InGaSeTe (Pm)

The starting structure is that of InSe (R3m), with 1/2 of the Se replaced by Te and 1/2 of the In replaced by Ga in one ordered arrangement.

Structure relaxed by PBE+D3(BJ) in the program Quantum ESPRESSO. Also run on that structure: the hybrid HSE06 (VASP). Relaxed separately: the machine-learned potential PET-OMat-S+D3(BJ).

Computing times, on virtual CPUs of a shared server
Method | k-points | One run
PBE+D3(BJ) (Quantum ESPRESSO) | 4×7×3 | 4 min on 6 CPUs
r2SCAN+D4 (VASP) | 4×7×3 | not given
HSE06 (VASP) | 2×4×2 | not given
PET-OMat-S+D3(BJ) | n/a | under 1 s on 1 CPU
One run is the wall time to compute the 8-atom cell from scratch, at fixed geometry with those k-points, plus any analysis of its bands, orbitals and charges, which differs between methods.

Spin-orbit coupling is left out of the properties listed below, though the crystal holds Te.

The crystal is monoclinic (Pm). Its primitive cell in JSON:
{"lattice_angstrom": [[7.03, 0.0, 0.0079], [0.0, 4.044, 0.0], [-2.3334, 0.0, 8.2843]], "species": ["Ga", "Ga", "Se", "Se", "In", "In", "Te", "Te"], "fractional": [[0.1069, 0.0, 0.3342], [0.4954, 0.5, 0.9891], [0.6123, 0.0, 0.8615], [0.1309, 0.5, 0.8624], [0.0057, 0.0, 0.0169], [0.6053, 0.5, 0.3041], [0.8344, 0.0, 0.493], [0.3244, 0.5, 0.4851]]}

At 0 K, PBE+D3(BJ) finds no imaginary vibration at the zone centre.

Property | Method and value
Band gap (eV) | PBE+D3(BJ) gives 0.06, HSE06 gives 0.70
Formation energy (eV/atom) | PBE+D3(BJ) gives −0.370, PET-OMat-S+D3(BJ) gives −0.380
Volume per atom (Å³) | PBE+D3(BJ) gives 29.45, PET-OMat-S+D3(BJ) gives 29.55
Bulk modulus (GPa) | PET-OMat-S+D3(BJ) gives 28

The PBE+D3(BJ) gap is so narrow that the bands may be crossed or inverted.